Crystal record: BaPtGa2 (R-3m)

BaPtGa2 was built from BaIrGa2 (R-3m) by replacing Ir by Pt.

How was it computed?
Structure relaxed by r2SCAN in our DFT code. Relaxed separately: PBEsol (our DFT code).

Computing times, on virtual CPUs of a shared AMD EPYC server
Method | k-points | One run
r2SCAN (our DFT code) | 10×10×10 | 36 s on 1 CPU
PBEsol (our DFT code) | 10×10×10 | 28 s on 1 CPU
revTPSS (VASP) | 10×10×10 | not given
HSE06 (our DFT code) | 8×8×8 | 48 s on 6 CPUs
HSE12s (our DFT code) | 8×8×8 | 39 s on 6 CPUs
One run is the wall time to compute the 4-atom cell from scratch, at fixed geometry with those k-points, plus any analysis of its bands, orbitals and charges, which differs between methods.

The plasma energy is the unscreened one, from the bands' slopes on the Fermi surface, which was sampled on a fine grid of its own, and not on the k-mesh. It is not the plasmon's energy, which is shifted by transitions between bands. Among metals that have been measured, Drude fits to optical data mostly come within 10% of such values for simple and noble metals. They are up to about 40% lower for transition metals and their compounds, and lower still for strongly correlated ones. The mean over directions is a root mean square, and can be far from the value in any one direction: here the values in the basal plane and along c differ by a factor of up to 2.1. Spin-orbit coupling can matter with Pt: in tests on metals with 5d elements, it lowered the plasma energy by 5% typically and 17% at most. The resistivity is only the part that phonons cause in a perfect, ordered crystal, by the Boltzmann equation with harmonic phonons and no thermal expansion. In tests, half of 74 compounds measured 1.1 to 2 times r2SCAN's value, or 1.2 to 2.1 times PBEsol's, in part from their defects. A quarter measured more, carbides often several times as much, and a few about a third less than was computed. Spin-orbit coupling is left out, and can matter with Pt: in tests with Ta, W, Re, Ir and Pt, leaving it out put the resistivity 4 to 36% low. With a mean free path under about 3 nm a real metal's resistivity begins to saturate. That is left out, and may be why PBEsol puts titanium's and vanadium's about 25% high. The mean over directions is the inverse of the mean conductivity, and is near a polycrystal's value.

What does the calculation predict?
Property | Method and value
Formation energy (eV/atom) | r2SCAN gives −0.753, PBEsol gives −0.680
Volume per atom (Å³) | r2SCAN gives 24.14, PBEsol gives 23.41
Resistivity from phonons at 300 K (mean over directions), in μΩ cm | PBEsol gives 59.1
Drude plasma energy (mean over directions), in eV | r2SCAN gives 4.88, PBEsol gives 4.86

It has no band gap in r2SCAN. It has none in HSE06 or HSE12s either.

What is known of its stability?
At 0 K, r2SCAN finds an imaginary vibration in a supercell of 256 atoms, which may only come from too few k-points, though PBEsol finds no imaginary vibration in a supercell of 256 atoms.

Where are the atoms?
The crystal is trigonal (R-3m). Its primitive cell in POSCAR format:
BaPtGa2
1.0
-4.3313 0 0
2.1656 -3.751 0
2.1656 1.2503 5.9441
Ga Ba Pt
2 1 1
Direct
0.4021 0.2011 0.6032
0.5979 0.7989 0.3968
0 0 0
0 0.5 0.5